Relaxed structures: BaFe2HfO6

In BaFe2HfO6, every Ba atom was replaced by Ca, Sr or Pb. Each began in the structure of BaFe2HfO6, and the atoms and the lattice relaxed within its symmetry.

BaFe2HfO6 (R32), spin-polarized, not the ground state, unstable to distortion according to a learned potential, relaxed in PBE (VASP):
{"group": "R32", "cell": {"a": 5.516, "c": 13.532}, "sites": [["Ba", "3b", 0, 0, 0.5], ["Fe", "6c", 0, 0, 0.2454], ["Hf", "3a", 0, 0, 0], ["O", "9d", 0, 0.365, 0], ["O", "9e", 0, 0.5403, 0.5]]}

CaFe2HfO6 (R32), spin-polarized, unstable to distortion according to a learned potential, relaxed in PBE (VASP):
{"group": "R32", "cell": {"a": 5.39, "c": 12.712}, "sites": [["Ca", "3b", 0, 0, 0.5], ["Fe", "6c", 0, 0, 0.2471], ["Hf", "3a", 0, 0, 0], ["O", "9d", 0, 0.3746, 0], ["O", "9e", 0, 0.578, 0.5]]}

SrFe2HfO6 (R32), spin-polarized, not the ground state, unstable to distortion according to a learned potential, relaxed in PBE (VASP):
{"group": "R32", "cell": {"a": 5.433, "c": 13.02}, "sites": [["Fe", "6c", 0, 0, 0.2465], ["Hf", "3a", 0, 0, 0], ["O", "9d", 0, 0.3726, 0], ["O", "9e", 0, 0.5576, 0.5], ["Sr", "3b", 0, 0, 0.5]]}

PbFe2HfO6 (R32), spin-polarized, not the ground state, unstable to distortion according to a learned potential, relaxed in PBE (VASP):
{"group": "R32", "cell": {"a": 5.484, "c": 13.144}, "sites": [["Fe", "6c", 0, 0, 0.2471], ["Hf", "3a", 0, 0, 0], ["O", "9d", 0, 0.3681, 0], ["O", "9e", 0, 0.5591, 0.5], ["Pb", "3b", 0, 0, 0.5]]}
